Relaxed structures: Co3Pt2Ni2

The amount of Ag in Co3Pt2Ni2 was varied, by putting it in place of one Pt atom in cells of 35 and 14 atoms. In each cell the atoms and the lattice relaxed.

Ag substituting for Pt in Co3Pt2Ni2 (I4/mmm), 10% Ag, spin-polarized, relaxed in PBE (VASP):
{"group": "I4", "cell": {"a": 5.939, "c": 24.694}, "sites": [["Ag", "2a", 0, 0, 0.259], ["Co", "2a", 0, 0, 0.3981], ["Co", "2a", 0, 0, 0.8353], ["Co", "2a", 0, 0, 0.9654], ["Co", "8c", 0.0986, 0.2972, 0.465], ["Co", "8c", 0.1001, 0.2992, 0.9006], ["Co", "8c", 0.103, 0.3097, 0.3362], ["Ni", "2a", 0, 0, 0.1173], ["Ni", "2a", 0, 0, 0.6826], ["Ni", "8c", 0.1012, 0.3039, 0.1822], ["Ni", "8c", 0.1016, 0.2996, 0.6166], ["Pt", "2a", 0, 0, 0.5409], ["Pt", "8c", 0.0975, 0.3007, 0.759], ["Pt", "8c", 0.0998, 0.3, 0.0409]]}

Ag substituting for Pt in Co3Pt2Ni2 (I4/mmm), 25% Ag, spin-polarized, relaxed in PBE (VASP):
14
Lattice="-2.6596 2.6596 0 -2.6596 -2.6596 0 -1.3298 -1.3298 12.3747" pbc="T T T"
Co -2.66 -2.66 0.02
Co -3.989 -1.33 1.617
Co -1.33 -1.33 1.619
Pt -2.66 -2.66 3.487
Pt -2.66 0 3.485
Ni -3.989 -1.33 5.355
Ni -1.33 -1.33 5.355
Ni -2.66 -2.66 6.954
Ni -2.66 0 6.954
Ag -3.989 -1.33 8.866
Pt -1.33 -1.33 8.895
Co -2.66 -2.66 10.821
Co -2.66 0 10.822
Co -3.989 -1.33 12.371
